Relaxed structures: LaAg3Sb2

One point defect at a time was put into LaAg3Sb2: Sb-on-Ag antisite (6-fold site); La-on-Ag antisite (6-fold site); La interstitial. The perfect cell has 36 atoms. Its lattice was held, and the atoms relaxed.

A neutral Sb-on-Ag antisite (6-fold site) in LaAg3Sb2 (P-3m1), 36-atom cell, relaxed in r2SCAN:
{"group": "P-31m", "cell": {"a": 8.115, "c": 15.101}, "sites": [["Ag", "1a", 0, 0, 0], ["Ag", "2c", "1/3", "2/3", 0], ["Ag", "2d", "1/3", "2/3", 0.5], ["Ag", "6k", 0, 0.3336, 0.4179], ["Ag", "6k", 0, 0.3344, 0.9266], ["La", "2e", 0, 0, 0.2539], ["La", "4h", "1/3", "2/3", 0.2463], ["Sb", "1b", 0, 0, 0.5], ["Sb", "6k", 0, 0.3313, 0.1286], ["Sb", "6k", 0, 0.342, 0.6297]]}

A neutral Sb-on-Ag antisite (6-fold site) in LaAg3Sb2 (P-3m1), 36-atom cell, relaxed in PBEsol:
{"group": "P-31m", "cell": {"a": 8.023, "c": 14.675}, "sites": [["Ag", "1b", 0, 0, 0.5], ["Ag", "2c", "1/3", "2/3", 0], ["Ag", "2d", "1/3", "2/3", 0.5], ["Ag", "6k", 0, 0.3344, 0.4234], ["Ag", "6k", 0, 0.3345, 0.9162], ["La", "2e", 0, 0, 0.2476], ["La", "4h", "1/3", "2/3", 0.2536], ["Sb", "1a", 0, 0, 0], ["Sb", "6k", 0, 0.3316, 0.6283], ["Sb", "6k", 0, 0.3403, 0.1292]]}

A neutral La-on-Ag antisite (6-fold site) in LaAg3Sb2 (P-3m1), 36-atom cell, spin-polarized, relaxed in r2SCAN:
{"group": "P-31m", "cell": {"a": 8.115, "c": 15.101}, "sites": [["Ag", "1a", 0, 0, 0], ["Ag", "2c", "1/3", "2/3", 0], ["Ag", "2d", "1/3", "2/3", 0.5], ["Ag", "6k", 0, 0.3323, 0.9266], ["Ag", "6k", 0, 0.3574, 0.4098], ["La", "1b", 0, 0, 0.5], ["La", "2e", 0, 0, 0.2412], ["La", "4h", "1/3", "2/3", 0.2471], ["Sb", "6k", 0, 0.321, 0.6297], ["Sb", "6k", 0, 0.3358, 0.1273]]}

A neutral La-on-Ag antisite (6-fold site) in LaAg3Sb2 (P-3m1), 36-atom cell, spin-polarized, relaxed in PBEsol:
{"group": "P-31m", "cell": {"a": 8.023, "c": 14.675}, "sites": [["Ag", "1b", 0, 0, 0.5], ["Ag", "2c", "1/3", "2/3", 0], ["Ag", "2d", "1/3", "2/3", 0.5], ["Ag", "6k", 0, 0.3323, 0.423], ["Ag", "6k", 0, 0.3551, 0.9089], ["La", "1a", 0, 0, 0], ["La", "2e", 0, 0, 0.2606], ["La", "4h", "1/3", "2/3", 0.2531], ["Sb", "6k", 0, 0.3221, 0.1295], ["Sb", "6k", 0, 0.3358, 0.6268]]}

A neutral La interstitial in LaAg3Sb2 (P-3m1), 36-atom cell, relaxed in r2SCAN:
37
Lattice="7.0274 -4.0573 0 0 -8.1146 0 0 0 -15.1012" pbc="T T T"
La 6.389 -9.835 -14.393
Sb 1.911 -7.01 -13.243
Sb 6.597 -7.012 -13.243
Sb 4.148 -3.015 -13.004
Ag 4.252 -5.743 -12.447
Ag 1.837 -1.561 -12.447
Ag 4.559 -8.515 -11.661
Ag 0.547 -5.094 -11.714
Ag 6.617 -3.966 -11.661
Ag 2.763 -3.815 -10.711
Ag 2.563 -6.668 -10.181
Ag 0.192 -2.56 -10.181
Ag 5.068 -10.598 -9.79
Sb 2.572 -9.324 -9.407
Sb 4.924 -5.283 -9.407
Sb 0.31 -5.23 -9.078
La 0.223 -8.018 -7.563
La 4.88 -7.97 -7.563
La 2.628 -3.892 -7.436
Sb 2.552 -6.66 -5.864
Sb 0.193 -2.575 -5.864
Sb 4.915 -10.687 -5.724
Ag 0.271 -5.253 -5.125
Ag 2.451 -9.341 -5.047
Ag 4.848 -5.378 -5.047
Ag 6.772 -11.954 -3.752
Ag 4.746 -8.445 -3.752
Ag 2.56 -3.931 -3.762
Ag 2.296 -6.976 -3.016
Ag 6.819 -6.695 -3.016
Sb 0.012 -5.403 -2.25
Sb 4.451 -5.53 -2.071
Sb 2.121 -1.495 -2.071
Ag 4.635 -2.734 -1.899
La 4.084 -8.018 -0.156
La 6.811 -4.626 -0.156
La 2.26 -4.105 -0.165

A neutral La interstitial in LaAg3Sb2 (P-3m1), 36-atom cell, relaxed in PBEsol:
37
Lattice="6.9484 -4.0117 0 0 -8.0233 0 0 0 -14.6745" pbc="T T T"
La 6.352 -9.705 -14.012
Sb 1.908 -6.929 -12.856
Sb 6.535 -6.918 -12.856
Sb 4.15 -2.953 -12.639
Ag 4.215 -5.648 -12.139
Ag 1.849 -1.549 -12.139
Ag 0.505 -5.058 -11.359
Ag 4.533 -8.37 -11.292
Ag 6.598 -3.924 -11.292
Ag 2.717 -3.78 -10.434
Ag 2.514 -6.584 -9.86
Ag 0.187 -2.554 -9.86
Ag 5.011 -10.479 -9.493
Sb 2.542 -9.225 -9.155
Sb 4.862 -5.221 -9.155
Sb 0.303 -5.174 -8.749
La 0.214 -7.946 -7.351
La 4.806 -7.877 -7.351
La 2.61 -3.842 -7.222
Sb 2.519 -6.591 -5.692
Sb 0.184 -2.546 -5.692
Sb 4.853 -10.57 -5.548
Ag 0.25 -5.205 -5.08
Ag 2.416 -9.244 -4.91
Ag 4.783 -5.321 -4.91
Ag 6.758 -11.86 -3.71
Ag 4.689 -8.276 -3.71
Ag 2.458 -3.93 -3.664
Ag 2.263 -6.917 -2.847
Ag 6.722 -6.616 -2.847
Sb 0.005 -5.346 -2.254
Sb 4.379 -5.456 -1.996
Sb 2.097 -1.503 -1.996
Ag 4.579 -2.705 -1.933
La 4.071 -7.959 -0.145
La 6.723 -4.53 -0.145
La 2.203 -4.077 -0.125
